Computed properties of TlAuO (Cmme)

This crystal was built from InCuO (Cmme; itself made from Cu2O by substitution) by replacing Cu by Au, then replacing In by Tl.

VASP relaxed the cell in PBEsol, with PBE PAW potentials (O, Au, Tl_d), a 520 eV cutoff, Gaussian smearing of 0.1 eV.

Computing times, on virtual CPUs of a shared server
Method | k-points | One run
PBEsol (VASP) | 7×7×8 | 3 min on 1 CPU
SCAN (VASP) | 7×7×8 | 4.1 min on 4 CPUs
One run is the wall time to compute the 6-atom cell from scratch, at fixed geometry with those k-points, plus any analysis of its bands, orbitals and charges, which differs between methods.

A machine-learned potential finds that this structure, once disturbed, distorts and gains at least 41 meV per atom.

Property | PBEsol
Formation energy (eV/atom) | −0.238
Volume per atom (Å³) | 22.21
Highest TO phonon at Γ (cm⁻¹) | 613

It has no band gap in PBEsol. Local-orbital revPBE in the program SIESTA disagrees on the volume per atom, giving 25.36 Å³. The machine-learned potential SevenNet-0 has no result, as it relaxes the parent to another structure.

At 0 K, PBEsol finds it unstable, with imaginary vibration at the zone centre (down to 46i cm⁻¹).

The crystal is orthorhombic (Cmme). Its primitive cell in POSCAR format:
TlAuO
1.0
4.4579 0 3.3532
4.4579 0 -3.3532
0 4.4576 0
O Au Tl
2 2 2
Direct
0.25 0.75 0.2611
0.75 0.25 0.7389
0.5 0.5 0.5
0 0 0.5
0 0.5 0
0.5 0 0